Relaxed structures: Cd3ZnSe4

Films of Cd3ZnSe4 with (11-20) faces were cut to different thicknesses. Each has the bulk's composition, and bare surfaces. The in-plane lattice was held at the bulk's, and all atoms relaxed.

The (11-20) surface of Cd3ZnSe4 (P3m1), 4.2 Å film, relaxed in PBEsol (Quantum ESPRESSO):
16
Lattice="13.8993 0 0 0 7.3009 0 0 0 15.1035" pbc="T T F"
Se 1.111 3.674 6.245
Se 7.942 3.708 6.217
Se 11.471 6.118 6.231
Se 4.317 5.978 6.515
Zn 3.278 3.935 7.193
Cd 10.318 4.011 7.183
Cd 13.845 5.777 7.183
Cd 6.766 5.737 7.293
Cd 6.766 2.086 7.811
Zn 3.278 0.285 7.911
Cd 10.318 0.36 7.92
Cd 13.845 2.126 7.92
Se 4.317 2.328 8.588
Se 1.111 0.024 8.859
Se 7.942 0.058 8.887
Se 11.471 2.468 8.873

The (11-20) surface of Cd3ZnSe4 (P3m1), 6.3 Å film, relaxed in PBEsol (Quantum ESPRESSO):
24
Lattice="13.8993 0 0 0 7.3009 0 0 0 17.2069" pbc="T T F"
Se 1.099 3.496 6.307
Se 7.812 3.46 6.277
Se 11.386 6.295 6.268
Se 4.209 6.159 6.512
Cd 10.223 4.09 6.863
Cd 6.688 5.668 6.923
Cd 13.809 5.696 6.854
Zn 3.282 4.032 7.065
Se 4.309 2.418 8.603
Cd 0.24 2.527 8.603
Cd 7.037 2.473 8.603
Se 11.442 2.533 8.603
Zn 3.549 7.244 8.603
Se 1.058 7.293 8.603
Se 7.936 7.258 8.603
Cd 10.657 7.278 8.603
Zn 3.282 4.032 10.142
Cd 10.223 4.09 10.344
Cd 6.688 5.668 10.284
Cd 13.809 5.696 10.353
Se 4.209 6.159 10.695
Se 1.099 3.496 10.9
Se 7.812 3.46 10.93
Se 11.386 6.295 10.939

The (11-20) surface of Cd3ZnSe4 (P3m1), 8.4 Å film, relaxed in PBEsol (Quantum ESPRESSO):
32
Lattice="13.8993 0 0 0 7.3009 0 0 0 19.3104" pbc="T T F"
Se 1.103 3.547 6.241
Se 7.792 3.538 6.196
Se 11.397 6.226 6.213
Se 4.193 6.119 6.59
Cd 10.182 4.086 6.941
Cd 13.791 5.686 6.969
Cd 6.659 5.658 7.084
Zn 3.229 4.018 7.179
Cd 6.96 2.449 8.418
Cd 0.164 2.478 8.418
Cd 10.569 7.299 8.437
Se 11.408 2.503 8.614
Zn 3.523 7.276 8.604
Se 1.047 0 8.664
Se 4.281 2.405 8.657
Se 7.898 7.288 8.679
Se 7.898 3.638 10.631
Se 1.047 3.65 10.646
Zn 3.523 3.626 10.706
Se 4.281 6.056 10.654
Se 11.408 6.153 10.696
Cd 10.569 3.648 10.873
Cd 0.164 6.128 10.892
Cd 6.96 6.1 10.892
Zn 3.229 0.368 12.132
Cd 6.659 2.007 12.226
Cd 13.791 2.036 12.342
Cd 10.182 0.435 12.37
Se 4.193 2.468 12.72
Se 11.397 2.575 13.097
Se 1.103 7.197 13.069
Se 7.792 7.189 13.114

The (11-20) surface of Cd3ZnSe4 (P3m1), 10.5 Å film, relaxed in PBEsol (Quantum ESPRESSO):
40
Lattice="13.8993 0 0 0 7.3009 0 0 0 21.4139" pbc="T T F"
Se 7.757 3.491 6.22
Se 11.371 6.24 6.206
Se 1.098 3.514 6.278
Se 4.157 6.124 6.631
Cd 10.153 4.093 6.883
Cd 13.771 5.668 6.902
Cd 6.629 5.637 7.015
Zn 3.216 4.016 7.216
Cd 0.163 2.497 8.495
Cd 6.938 2.463 8.491
Se 11.403 2.495 8.532
Cd 10.567 7.29 8.462
Se 1.042 0.013 8.564
Se 7.896 0 8.554
Se 4.266 2.401 8.702
Zn 3.512 7.274 8.667
Se 1.07 3.649 10.707
Se 7.833 3.627 10.707
Zn 3.544 3.665 10.707
Cd 10.485 3.651 10.707
Cd 0.127 6.117 10.707
Se 4.275 6.082 10.707
Cd 6.949 6.124 10.707
Se 11.382 6.14 10.707
Se 4.266 2.401 12.712
Zn 3.512 7.274 12.747
Se 1.042 0.013 12.85
Se 7.896 0 12.86
Cd 0.163 2.497 12.919
Cd 6.938 2.463 12.923
Se 11.403 2.495 12.882
Cd 10.567 7.29 12.951
Zn 3.216 4.016 14.198
Cd 6.629 5.637 14.398
Cd 10.153 4.093 14.53
Cd 13.771 5.668 14.512
Se 4.157 6.124 14.783
Se 1.098 3.514 15.136
Se 7.757 3.491 15.193
Se 11.371 6.24 15.208
